Relaxed structures: MgZn3Se3Te

In MgZn3Se3Te, one Te atom in 4 was replaced by Sb, I or Bi. All runs used one cell of 32 atoms, in which the atoms and the lattice relaxed.

MgZn3Se3Te (P3m1), relaxed in HSEsol:
{"group": "P3m1", "cell": {"a": 4.108, "c": 13.469}, "sites": [["Mg", "1c", "2/3", "1/3", 0.7459], ["Se", "1b", "1/3", "2/3", 0.6805], ["Se", "1c", "2/3", "1/3", 0.4434], ["Se", "1c", "2/3", "1/3", 0.9369], ["Te", "1b", "1/3", "2/3", 0.1885], ["Zn", "1b", "1/3", "2/3", 0.4991], ["Zn", "1b", "1/3", "2/3", 0.9933], ["Zn", "1c", "2/3", "1/3", 0.2624]]}

Sb substituting for Te in MgZn3Se3Te (P3m1), 1 in 4, spin-polarized, relaxed in r2SCAN:
{"group": "P3m1", "cell": {"a": 8.224, "c": 13.66}, "sites": [["Mg", "1c", "2/3", "1/3", 0.7477], ["Mg", "3d", 0.167, 0.3339, 0.7453], ["Sb", "1a", 0, 0, 0.1851], ["Se", "1a", 0, 0, 0.6801], ["Se", "1c", "2/3", "1/3", 0.4415], ["Se", "1c", "2/3", "1/3", 0.9373], ["Se", "3d", 0.167, 0.334, 0.9343], ["Se", "3d", 0.1672, 0.3343, 0.4444], ["Se", "3d", 0.5007, 0.0013, 0.6801], ["Te", "3d", 0.0023, 0.5011, 0.1879], ["Zn", "1a", 0, 0, 0.5003], ["Zn", "1a", 0, 0, 0.9961], ["Zn", "1c", "2/3", "1/3", 0.2615], ["Zn", "3d", 0.0024, 0.5012, 0.9921], ["Zn", "3d", 0.1634, 0.3269, 0.2656], ["Zn", "3d", 0.5006, 0.0012, 0.5005]]}

Sb substituting for Te in MgZn3Se3Te (P3m1), 1 in 4, spin-polarized, relaxed in PBEsol:
{"group": "P3m1", "cell": {"a": 8.173, "c": 13.604}, "sites": [["Mg", "1c", "2/3", "1/3", 0.7487], ["Mg", "3d", 0.1671, 0.3342, 0.7458], ["Sb", "1a", 0, 0, 0.1847], ["Se", "1a", 0, 0, 0.6791], ["Se", "1c", "2/3", "1/3", 0.4409], ["Se", "1c", "2/3", "1/3", 0.9388], ["Se", "3d", 0.167, 0.3339, 0.9353], ["Se", "3d", 0.1672, 0.3344, 0.4442], ["Se", "3d", 0.5009, 0.0017, 0.6789], ["Te", "3d", 0.0028, 0.5014, 0.1878], ["Zn", "1a", 0, 0, 0.4996], ["Zn", "1a", 0, 0, 0.9959], ["Zn", "1c", "2/3", "1/3", 0.2612], ["Zn", "3d", 0.0024, 0.5012, 0.9929], ["Zn", "3d", 0.1633, 0.3266, 0.2658], ["Zn", "3d", 0.5007, 0.0015, 0.4997]]}

I substituting for Te in MgZn3Se3Te (P3m1), 1 in 4, relaxed in r2SCAN:
{"group": "P3m1", "cell": {"a": 8.341, "c": 13.602}, "sites": [["I", "1a", 0, 0, 0.1903], ["Mg", "1c", "2/3", "1/3", 0.7451], ["Mg", "3d", 0.1673, 0.3346, 0.7451], ["Se", "1a", 0, 0, 0.6826], ["Se", "1c", "2/3", "1/3", 0.447], ["Se", "1c", "2/3", "1/3", 0.9363], ["Se", "3d", 0.1667, 0.3334, 0.4461], ["Se", "3d", 0.1684, 0.3367, 0.9367], ["Se", "3d", 0.5001, 0.0002, 0.682], ["Te", "3d", 0.5021, 0.0042, 0.1879], ["Zn", "1a", 0, 0, 0.4999], ["Zn", "1a", 0, 0, 0.9632], ["Zn", "1c", "2/3", "1/3", 0.2684], ["Zn", "3d", 0.1781, 0.3562, 0.2688], ["Zn", "3d", 0.5003, 0.0007, 0.5003], ["Zn", "3d", 0.5011, 0.0021, 0.9889]]}

I substituting for Te in MgZn3Se3Te (P3m1), 1 in 4, relaxed in PBEsol:
{"group": "P3m1", "cell": {"a": 8.29, "c": 13.518}, "sites": [["I", "1a", 0, 0, 0.1895], ["Mg", "1c", "2/3", "1/3", 0.7451], ["Mg", "3d", 0.1671, 0.3342, 0.7458], ["Se", "1a", 0, 0, 0.6812], ["Se", "1c", "2/3", "1/3", 0.447], ["Se", "1c", "2/3", "1/3", 0.9372], ["Se", "3d", 0.0001, 0.5001, 0.6809], ["Se", "3d", 0.1667, 0.3334, 0.4456], ["Se", "3d", 0.1683, 0.3367, 0.9383], ["Te", "3d", 0.5024, 0.0048, 0.1877], ["Zn", "1a", 0, 0, 0.4987], ["Zn", "1a", 0, 0, 0.9673], ["Zn", "1c", "2/3", "1/3", 0.2685], ["Zn", "3d", 0.1774, 0.3548, 0.2679], ["Zn", "3d", 0.5002, 0.0003, 0.4993], ["Zn", "3d", 0.5011, 0.0023, 0.9897]]}

Bi substituting for Te in MgZn3Se3Te (P3m1), 1 in 4, spin-polarized, relaxed in r2SCAN:
{"group": "P3m1", "cell": {"a": 8.24, "c": 13.688}, "sites": [["Bi", "1a", 0, 0, 0.1829], ["Mg", "1c", "2/3", "1/3", 0.7485], ["Mg", "3d", 0.1672, 0.3345, 0.7445], ["Se", "1a", 0, 0, 0.6802], ["Se", "1c", "2/3", "1/3", 0.4415], ["Se", "1c", "2/3", "1/3", 0.9379], ["Se", "3d", 0.1675, 0.335, 0.4457], ["Se", "3d", 0.1679, 0.3358, 0.9331], ["Se", "3d", 0.5011, 0.0022, 0.6804], ["Te", "3d", 0.0018, 0.5009, 0.1879], ["Zn", "1a", 0, 0, 0.5003], ["Zn", "1a", 0, 0, 0.9896], ["Zn", "1c", "2/3", "1/3", 0.2615], ["Zn", "3d", 0.0024, 0.5012, 0.9923], ["Zn", "3d", 0.1665, 0.333, 0.2675], ["Zn", "3d", 0.501, 0.002, 0.5011]]}

Bi substituting for Te in MgZn3Se3Te (P3m1), 1 in 4, spin-polarized, relaxed in PBEsol:
{"group": "P3m1", "cell": {"a": 8.188, "c": 13.633}, "sites": [["Bi", "1a", 0, 0, 0.1826], ["Mg", "1c", "2/3", "1/3", 0.7497], ["Mg", "3d", 0.1674, 0.3347, 0.7448], ["Se", "1a", 0, 0, 0.6791], ["Se", "1c", "2/3", "1/3", 0.4408], ["Se", "1c", "2/3", "1/3", 0.9395], ["Se", "3d", 0.1675, 0.3351, 0.4456], ["Se", "3d", 0.168, 0.3359, 0.9341], ["Se", "3d", 0.5014, 0.0027, 0.6792], ["Te", "3d", 0.0023, 0.5011, 0.1879], ["Zn", "1a", 0, 0, 0.4995], ["Zn", "1a", 0, 0, 0.9893], ["Zn", "1c", "2/3", "1/3", 0.2611], ["Zn", "3d", 0.0025, 0.5012, 0.9931], ["Zn", "3d", 0.1665, 0.3329, 0.2678], ["Zn", "3d", 0.5012, 0.0023, 0.5004]]}
